Relaxed structures: Ar

The crystal structure of Ar was changed from hcp to bcc or fcc. The composition was held, and the atoms and the lattice relaxed within each structure's symmetry.

Ar (P63/mmc), relaxed in rVV10 (VASP):
{"group": "P6_3/mmc", "cell": {"a": 3.625, "c": 5.916}, "sites": [["Ar", "2c", "1/3", "2/3", 0.25]]}

Ar (P63/mmc), relaxed in LDA (Quantum ESPRESSO):
{"group": "P6_3/mmc", "cell": {"a": 3.48, "c": 5.683}, "sites": [["Ar", "2c", "1/3", "2/3", 0.25]]}

Ar (Im-3m), unstable to distortion according to a learned potential, relaxed in HSE06+D3 (VASP):
{"group": "Im-3m", "cell": {"a": 4.415}, "sites": [["Ar", "2a", 0, 0, 0]]}

Ar (Fm-3m), relaxed in LDA (Quantum ESPRESSO):
{"group": "Fm-3m", "cell": {"a": 4.921}, "sites": [["Ar", "4a", 0, 0, 0]]}
